Crystal record: CSn2SiO8 (P3m1)

CSn2SiO8 was derived from GeSi3O8 (P3m1; itself made from SiO2 by substitution) by replacing Ge by Ti, then replacing 66.7% of the Si by Sn in an ordered pattern, then replacing Ti by C.

How was it computed?
The geometry is from PBEsol (420 eV cutoff) under symmetry constraints. Single-point runs followed with r2SCAN. Values from the machine-learned potential SevenNet-0 follow a separate relaxation.

Computing times, on virtual CPUs of a shared Intel Xeon (Granite Rapids) server
Method | k-points | One run
PBEsol | 5×5×3 | 42 s on 1 CPU
r2SCAN | 5×5×3 | 28 s on 1 CPU
SevenNet-0 | n/a | under 1 s on 1 CPU
One run is the wall time to compute the 12-atom cell from scratch, at fixed geometry with those k-points, plus any analysis of its bands, orbitals and charges, which differs between methods.

A machine-learned potential finds that this structure, once disturbed, distorts and gains at least 193 meV per atom. The formation energy's elemental references include diamond-cubic C.

Where are the atoms?
The crystal is trigonal (P3m1). Its primitive cell in fractional coordinates:
a, b, c = 5.597, 5.597, 8.836 Å; α, β, γ = 90°, 90°, 120°
O 0.3606 0.1803 0.0048
O 0.8666 0.7332 0.4972
O 0.8666 0.1334 0.4972
O 0.8197 0.1803 0.0048
O 0 0 0.7114
O 0.6667 0.3333 0.2536
O 0.2668 0.1334 0.4972
O 0.8197 0.6394 0.0048
Sn 0 0 0.928
Sn 0.6667 0.3333 0.4697
Si 0.6667 0.3333 0.0729
C 0 0 0.5584

What does the calculation predict?
Property | PBEsol | SevenNet-0 | r2SCAN
Band gap (eV) | 1.31 | n/a | 1.89
Formation energy (eV/atom) | −1.448 | −1.504 | n/a
Volume per atom (Å³) | 19.98 | 20.76 | n/a
Harmonic-mean electron mass (m_e) | 0.426 | n/a | 0.449

In PBEsol the gap is direct; the valence edge is mainly O p; the conduction edge is mainly Sn s and O s.

What is known of its stability?
At 0 K, SevenNet-0 finds it unstable, with imaginary vibration at the zone centre (down to 164i cm⁻¹).